Relaxed structures: CdHgS2

Biaxial strain was applied to CdHgS2 in the (10-10) plane. Positive strain is tensile. The atoms and the rest of the lattice relaxed, so that the only stress is the imposed one.

CdHgS2 (P3m1), -1.2% biaxial strain in the (10-10) plane, relaxed in PBEsol (VASP):
{"group": "Cm", "cell": {"a": 7.287, "b": 4.1, "c": 6.669, "beta": 90.02}, "sites": [["Cd", "2a", 0.1666, 0.5, 0.9971], ["Hg", "2a", 0.4999, 0.5, 0.4995], ["S", "2a", 0.1708, 0.5, 0.3762], ["S", "2a", 0.4961, 0.5, 0.8811]]}

CdHgS2 (P3m1), -2.4% biaxial strain in the (10-10) plane, relaxed in PBEsol (VASP):
{"group": "Cm", "cell": {"a": 7.388, "b": 4.05, "c": 6.588, "beta": 90.05}, "sites": [["Cd", "2a", 0.1665, 0.5, 0.9954], ["Hg", "2a", 0.4998, 0.5, 0.4978], ["S", "2a", 0.1749, 0.5, 0.3778], ["S", "2a", 0.4921, 0.5, 0.883]]}

CdHgS2 (P3m1), -3.6% biaxial strain in the (10-10) plane, relaxed in PBEsol (VASP):
{"group": "Cm", "cell": {"a": 7.491, "b": 4.001, "c": 6.507, "beta": 90.07}, "sites": [["Cd", "2a", 0.1658, 0.5, 0.9936], ["Hg", "2a", 0.0003, 0, 0.4959], ["S", "2a", 0.1795, 0.5, 0.3795], ["S", "2a", 0.4878, 0.5, 0.885]]}

CdHgS2 (P3m1), -3.6% biaxial strain in the (10-10) plane, other dimensions held, relaxed in PBEsol (VASP):
{"group": "Cm", "cell": {"a": 7.188, "b": 4.001, "c": 6.507, "beta": 90.0}, "sites": [["Cd", "2a", 0.1649, 0.5, 0.004], ["Hg", "2a", 0.0015, 0, 0.5011], ["S", "2a", 0.1745, 0.5, 0.6233], ["S", "2a", 0.4925, 0.5, 0.1176]]}
